Relaxed structures: Ti5Cu6Al

Biaxial strain was applied to Ti5Cu6Al in the (010) plane. Positive strain is tensile. The atoms and the rest of the lattice relaxed, so that the only stress is the imposed one.

Ti5Cu6Al (Immm), -0.8% biaxial strain in the (010) plane, spin-polarized, relaxed in r2SCAN:
{"group": "Immm", "cell": {"a": 4.165, "b": 6.503, "c": 12.37}, "sites": [["Al", "2d", 0, 0.5, 0], ["Cu", "4h", 0, 0.2151, 0.5], ["Cu", "8l", 0, 0.2713, 0.1635], ["Ti", "2a", 0, 0, 0], ["Ti", "4i", 0, 0, 0.3212], ["Ti", "4j", 0, 0.5, 0.344]]}

Ti5Cu6Al (Immm), -0.8% biaxial strain in the (010) plane, spin-polarized, relaxed in PBEsol:
{"group": "Immm", "cell": {"a": 4.129, "b": 6.486, "c": 12.279}, "sites": [["Al", "2d", 0, 0.5, 0], ["Cu", "4h", 0, 0.2181, 0.5], ["Cu", "8l", 0, 0.2694, 0.1657], ["Ti", "2a", 0, 0, 0], ["Ti", "4i", 0, 0, 0.3224], ["Ti", "4j", 0, 0.5, 0.3449]]}

Ti5Cu6Al (Immm), +0.8% biaxial strain in the (010) plane, spin-polarized, relaxed in r2SCAN:
{"group": "Immm", "cell": {"a": 4.232, "b": 6.368, "c": 12.57}, "sites": [["Al", "2d", 0, 0.5, 0], ["Cu", "4h", 0, 0.2168, 0.5], ["Cu", "8l", 0, 0.2723, 0.1621], ["Ti", "2a", 0, 0, 0], ["Ti", "4i", 0, 0, 0.3219], ["Ti", "4j", 0, 0.5, 0.342]]}

Ti5Cu6Al (Immm), +0.8% biaxial strain in the (010) plane, spin-polarized, relaxed in PBEsol:
{"group": "Immm", "cell": {"a": 4.195, "b": 6.339, "c": 12.477}, "sites": [["Al", "2d", 0, 0.5, 0], ["Cu", "4h", 0, 0.2195, 0.5], ["Cu", "8l", 0, 0.2707, 0.1642], ["Ti", "2a", 0, 0, 0], ["Ti", "4i", 0, 0, 0.3232], ["Ti", "4j", 0, 0.5, 0.3427]]}

Ti5Cu6Al (Immm), +1.6% biaxial strain in the (010) plane, spin-polarized, relaxed in r2SCAN:
{"group": "Immm", "cell": {"a": 4.266, "b": 6.297, "c": 12.669}, "sites": [["Al", "2d", 0, 0.5, 0], ["Cu", "4h", 0, 0.2191, 0.5], ["Cu", "8l", 0, 0.2721, 0.161], ["Ti", "2a", 0, 0, 0], ["Ti", "4i", 0, 0, 0.3222], ["Ti", "4j", 0, 0.5, 0.3402]]}

Ti5Cu6Al (Immm), +1.6% biaxial strain in the (010) plane, spin-polarized, relaxed in PBEsol:
{"group": "Immm", "cell": {"a": 4.229, "b": 6.264, "c": 12.576}, "sites": [["Al", "2d", 0, 0.5, 0], ["Cu", "4h", 0, 0.2221, 0.5], ["Cu", "8l", 0, 0.2703, 0.1631], ["Ti", "2a", 0, 0, 0], ["Ti", "4i", 0, 0, 0.324], ["Ti", "4j", 0, 0.5, 0.3406]]}

Ti5Cu6Al (Immm), +1.6% biaxial strain in the (010) plane, other dimensions held, spin-polarized, relaxed in r2SCAN:
{"group": "Immm", "cell": {"a": 4.266, "b": 6.435, "c": 12.669}, "sites": [["Al", "2d", 0, 0.5, 0], ["Cu", "4h", 0, 0.2164, 0.5], ["Cu", "8l", 0, 0.2725, 0.1622], ["Ti", "2a", 0, 0, 0], ["Ti", "4i", 0, 0, 0.3218], ["Ti", "4j", 0, 0.5, 0.342]]}

Ti5Cu6Al (Immm), +1.6% biaxial strain in the (010) plane, other dimensions held, spin-polarized, relaxed in PBEsol:
{"group": "Immm", "cell": {"a": 4.229, "b": 6.411, "c": 12.576}, "sites": [["Al", "2d", 0, 0.5, 0], ["Cu", "4h", 0, 0.2191, 0.5], ["Cu", "8l", 0, 0.2708, 0.1647], ["Ti", "2a", 0, 0, 0], ["Ti", "4i", 0, 0, 0.3233], ["Ti", "4j", 0, 0.5, 0.343]]}
